Crystal record: Ti6InAlC2 (P4/mmm)

The starting structure is that of Ti3InC (Pm-3m), with half of the In replaced by Al in one ordered arrangement.

Method
We optimised the atoms and lattice with plane-wave PBEsol, keeping the symmetry. For comparison we relaxed it with the machine-learned potential PET-OMAD-S and r2SCAN.

Computing times, on virtual CPUs of a shared Intel Xeon (Granite Rapids) server
Method | k-points | One run
PBEsol | 8×8×4 | 62 s on 1 CPU
r2SCAN | 8×8×4 | 39 s on 1 CPU
PET-OMAD-S | n/a | under 1 s on 1 CPU
One run is the wall time to compute the 10-atom cell from scratch, at fixed geometry with those k-points, plus any analysis of its bands, orbitals and charges, which differs between methods.

The density of states is a broadened average over interpolated bands, and can be 20% or more from the value at the Fermi level itself. The formation energy's elemental references include diamond-cubic C.

Structure
The crystal is tetragonal (P4/mmm). Its primitive cell in JSON:
{"lattice_angstrom": [[0.0, 4.1697, 0.0], [0.0, 0.0, 4.1697], [8.3318, 0.0, 0.0]], "species": ["C", "C", "Al", "Ti", "Ti", "Ti", "Ti", "Ti", "Ti", "In"], "fractional": [[0.5, 0.5, 0.2491], [0.5, 0.5, 0.7509], [0.0, 0.0, 0.5], [0.5, 0.0, 0.2594], [0.0, 0.5, 0.2594], [0.5, 0.5, 0.0], [0.5, 0.0, 0.7406], [0.0, 0.5, 0.7406], [0.5, 0.5, 0.5], [0.0, 0.0, 0.0]]}

Properties
Property | Method and value
Formation energy (eV/atom) | PBEsol gives −0.644, PET-OMAD-S gives −0.640, r2SCAN gives −0.693
Volume per atom (Å³) | PBEsol gives 14.49, PET-OMAD-S gives 14.49, r2SCAN gives 14.79
Bulk modulus (GPa) | PBEsol gives 161, PET-OMAD-S gives 146
Density of states at E_F (states/eV per atom) | PBEsol gives 0.61, r2SCAN gives 0.59
Shear modulus (GPa) | PBEsol gives 105, PET-OMAD-S gives 86

It has no band gap in PBEsol, and the states at the Fermi level are mainly Ti d.

Stability
At 0 K, PBEsol finds no imaginary vibration at the zone centre.